Computed properties of Cr2PtSe2Te4 (P3m1)

The starting structure is that of CrTe2 (P-3m1), with 1/3 of the Cr replaced by Pt and 1/3 of the Te replaced by Se in one ordered arrangement.

Method
VASP relaxed the cell in rev-vdW-DF2, with PBE PAW potentials (Cr_pv, Se, Te, Pt), a 500 eV cutoff, Gaussian smearing of 0.1 eV.

Computing times, on virtual CPUs of a shared server
Method | k-points | One run
rev-vdW-DF2 (VASP) | 10×10×2 | 3.6 min on 16 CPUs
One run is the wall time to compute the 9-atom cell from scratch, at fixed geometry with those k-points, plus any analysis of its bands, orbitals and charges, which differs between methods.

The density of states is a broadened average over interpolated bands, and can be 20% or more from the value at the Fermi level itself. The spins were started parallel, and another order may lie lower.

Structure
{"space_group": "P3m1 (No. 156)", "abc_angstrom": [3.847, 3.847, 16.682], "angles": [90, 90, 120], "sites": [["Cr", "1a", 0, 0, 0.5076], ["Cr", "1a", 0, 0, 0.8449], ["Se", "1c", 0.6667, 0.3333, 0.5797], ["Se", "1c", 0.6667, 0.3333, 0.9188], ["Te", "1b", 0.3333, 0.6667, 0.0722], ["Te", "1c", 0.6667, 0.3333, 0.2509], ["Te", "1b", 0.3333, 0.6667, 0.4131], ["Te", "1b", 0.3333, 0.6667, 0.7508], ["Pt", "1a", 0, 0, 0.162]]}

Properties
Property | rev-vdW-DF2
Formation energy (eV/atom) | −0.300
Spin moment per atom (μB) | 0.58
Volume per atom (Å³) | 23.76
Density of states at E_F (states/eV per atom) | 0.43

It has no band gap in rev-vdW-DF2, and the states at the Fermi level are mainly Cr d and Te p.